Relaxed structures: CdHgAsBr

In CdHgAsBr, every Cd atom was replaced by Zn or Pb. Each began in the structure of CdHgAsBr, and the atoms and the lattice relaxed within its symmetry.

PbHgAsBr (R3m), held on the lattice of CdHgAsBr, relaxed in PBEsol (Quantum ESPRESSO):
{"group": "R3m", "cell": {"a": 4.462, "c": 21.456}, "sites": [["As", "3a", 0, 0, 0.3804], ["Br", "3a", 0, 0, 0.8696], ["Hg", "3a", 0, 0, 0.4947], ["Pb", "3a", 0, 0, 0.0053]]}
